Relaxed structures: KSrI3

In KSrI3, a fraction x of the Sr atoms was replaced by Ba. Every composition used one cell of 10 atoms with 2 of these sites, and the atoms and the lattice relaxed.

KSrI3 (Cmcm), relaxed in MS-B86bl (VASP):
{"group": "Cmcm", "cell": {"a": 4.882, "b": 16.258, "c": 12.313}, "sites": [["I", "4c", 0, 0.0809, 0.25], ["I", "8f", 0, 0.3664, 0.0615], ["K", "4c", 0, 0.2541, 0.75], ["Sr", "4a", 0, 0, 0]]}

KSrI3 (Cmcm), relaxed in r2SCAN+rVV10+SOC (our DFT code):
{"group": "Cmcm", "cell": {"a": 4.695, "b": 15.238, "c": 11.922}, "sites": [["I", "4c", 0, 0.0825, 0.25], ["I", "8f", 0, 0.3582, 0.0632], ["K", "4c", 0, 0.2488, 0.75], ["Sr", "4a", 0, 0, 0]]}

K2BaSrI6 (C2/m), relaxed in PBEsol (our DFT code):
{"group": "C2/m", "cell": {"a": 15.346, "b": 4.755, "c": 12.107, "beta": 92.91}, "sites": [["Ba", "2a", 0, 0, 0], ["I", "4i", 0.0859, 0, 0.7476], ["I", "4i", 0.1378, 0.5, 0.4457], ["I", "4i", 0.1471, 0.5, 0.0802], ["K", "4i", 0.2496, 0, 0.2703], ["Sr", "2c", 0, 0, 0.5]]}

K2BaSrI6 (C2/m), relaxed in MS-B86bl (VASP):
{"group": "C2/m", "cell": {"a": 16.44, "b": 4.97, "c": 12.561, "beta": 93.68}, "sites": [["Ba", "2a", 0, 0, 0], ["I", "4i", 0.0846, 0, 0.7487], ["I", "4i", 0.131, 0.5, 0.4489], ["I", "4i", 0.1383, 0.5, 0.0815], ["K", "4i", 0.2454, 0.5, 0.7298], ["Sr", "2c", 0, 0, 0.5]]}

K2BaSrI6 (C2/m), relaxed in r2SCAN+rVV10+SOC (our DFT code):
{"group": "C2/m", "cell": {"a": 15.34, "b": 4.774, "c": 12.183, "beta": 92.47}, "sites": [["Ba", "2a", 0, 0, 0], ["I", "4i", 0.086, 0, 0.7467], ["I", "4i", 0.139, 0.5, 0.4432], ["I", "4i", 0.1492, 0.5, 0.0792], ["K", "4i", 0.2484, 0, 0.2692], ["Sr", "2c", 0, 0, 0.5]]}

KBaI3 (Cmcm), relaxed in PBEsol (our DFT code):
{"group": "Cmcm", "cell": {"a": 4.843, "b": 15.575, "c": 12.186}, "sites": [["Ba", "4a", 0, 0, 0], ["I", "4c", 0, 0.0928, 0.25], ["I", "8f", 0, 0.3562, 0.0682], ["K", "4c", 0, 0.2477, 0.75]]}

KBaI3 (Cmcm), relaxed in r2SCAN+rVV10+SOC (our DFT code):
{"group": "Cmcm", "cell": {"a": 4.861, "b": 15.571, "c": 12.285}, "sites": [["Ba", "4a", 0, 0, 0], ["I", "4c", 0, 0.0926, 0.25], ["I", "8f", 0, 0.3543, 0.0695], ["K", "4c", 0, 0.2468, 0.75]]}
